Relaxed structures: CoAuC2Se2

Biaxial strain was applied to CoAuC2Se2 in the (001) plane. Positive strain is tensile. Indices refer to the conventional cell of the ordered crystal (Pc). The atoms and the rest of the lattice relaxed, so that the only stress is the imposed one.

CoAuC2Se2 (Pc), -0.5% biaxial strain in the (001) plane, relaxed in PBE:
{"group": "Pc", "cell": {"a": 5.397, "b": 5.598, "c": 5.425, "beta": 90.93}, "sites": [["Au", "2a", 0.5089, 0.294, 0.4668], ["C", "2a", 0.3644, 0.3569, 0.0937], ["C", "2a", 0.9237, 0.3848, 0.3818], ["Co", "2a", 0.0127, 0.3028, 0.0328], ["Se", "2a", 0.0779, 0.1533, 0.6121], ["Se", "2a", 0.6085, 0.173, 0.9129]]}

CoAuC2Se2 (Pc), -1% biaxial strain in the (001) plane, relaxed in PBE:
{"group": "Pc", "cell": {"a": 5.37, "b": 5.57, "c": 5.437, "beta": 90.89}, "sites": [["Au", "2a", 0.5094, 0.2934, 0.4667], ["C", "2a", 0.3646, 0.3567, 0.0938], ["C", "2a", 0.9223, 0.3842, 0.3818], ["Co", "2a", 0.0128, 0.3014, 0.0329], ["Se", "2a", 0.0783, 0.1524, 0.6124], ["Se", "2a", 0.6088, 0.1725, 0.9124]]}

CoAuC2Se2 (Pc), -1.5% biaxial strain in the (001) plane, relaxed in PBE:
{"group": "Pc", "cell": {"a": 5.343, "b": 5.542, "c": 5.448, "beta": 90.87}, "sites": [["Au", "2a", 0.5097, 0.2928, 0.4666], ["C", "2a", 0.3648, 0.3566, 0.0938], ["C", "2a", 0.9212, 0.3837, 0.3819], ["Co", "2a", 0.0129, 0.3001, 0.033], ["Se", "2a", 0.0787, 0.1515, 0.6128], ["Se", "2a", 0.609, 0.172, 0.9119]]}

CoAuC2Se2 (Pc), -1.5% biaxial strain in the (001) plane, other dimensions held, relaxed in PBE:
{"group": "Pc", "cell": {"a": 5.343, "b": 5.542, "c": 5.414, "beta": 90.97}, "sites": [["Au", "2a", 0.5095, 0.2929, 0.4668], ["C", "2a", 0.3648, 0.357, 0.0937], ["C", "2a", 0.9212, 0.3841, 0.3816], ["Co", "2a", 0.0126, 0.2999, 0.0326], ["Se", "2a", 0.0788, 0.1516, 0.6131], ["Se", "2a", 0.6093, 0.1717, 0.9121]]}
